Tetragonal Li2UF8 from first principles

This crystal was modelled from Na2UF8 (I4/mmm) by replacing Na by Li.

We optimised the atoms and lattice with plane-wave HSE06 in our DFT code, keeping the symmetry. For comparison we relaxed it with r2SCAN (our DFT code).

Computing times, on virtual CPUs of a shared AMD EPYC server
Method | k-points | One run
HSE06 (our DFT code) | 6×6×6 | 2.7 min on 4 CPUs
HSE06 (VASP) | 3×3×3 | not given
r2SCAN (our DFT code) | 6×6×6 | 39 s on 1 CPU
MGGAC (VASP) | 6×6×6 | not given
HSEsol (VASP) | 3×3×3 | not given
One run is the wall time to compute the 11-atom cell from scratch, at fixed geometry with those k-points, plus any analysis of its bands, orbitals and charges, which differs between methods. Semilocal runs correct the energies, forces and stresses of HSE06 (VASP) for a coarse k-mesh, and a single run's time leaves them out.

A machine-learned potential finds that this structure, once disturbed, distorts and gains at least 55 meV per atom. Spin-orbit coupling is left out of the properties listed below, though it is strong in a 5f shell. Spin-orbit coupling splits 5f bands by about 1 eV, so the gaps, masses and densities of states of a method without it are rough.

The crystal is tetragonal (I4/mmm). Its primitive cell in JSON:
{"lattice_angstrom": [[-2.6149, 2.6149, 5.0598], [2.6149, -2.6149, 5.0598], [2.6149, 2.6149, -5.0598]], "species": ["F", "F", "F", "F", "F", "F", "F", "F", "Li", "Li", "U"], "fractional": [[0.1076, 0.1076, 0.4593], [0.6483, 0.6483, 0.5407], [0.1076, 0.6483, 0.0], [0.6483, 0.1076, 0.0], [0.8924, 0.8924, 0.5407], [0.3517, 0.3517, 0.4593], [0.8924, 0.3517, 0.0], [0.3517, 0.8924, 0.0], [0.75, 0.25, 0.5], [0.25, 0.75, 0.5], [0.0, 0.0, 0.0]]}

Method | Band gap (eV) | Formation energy (eV/atom) | Volume per atom (Å³) | Harmonic-mean hole mass (m_e)
HSE06 | 4.74 | −3.232 | 12.58 | 2.88
r2SCAN | 3.07 | −3.314 | 12.27 | 2.81

In HSE06 the gap is direct; the valence edge is mainly F p; the conduction edge is mainly U f. The Bethe-Salpeter method HSE06+BSE in the program VASP has no result, as it failed a test of convergence. The machine-learned potential PET-MAD-S 1.6 has no result, as it shrinks the cell's volume by over 3%, and such a cell with this element isn't given.

At 0 K, PBEsol in our DFT code finds it unstable, with imaginary vibration at the zone centre (down to 122i cm⁻¹).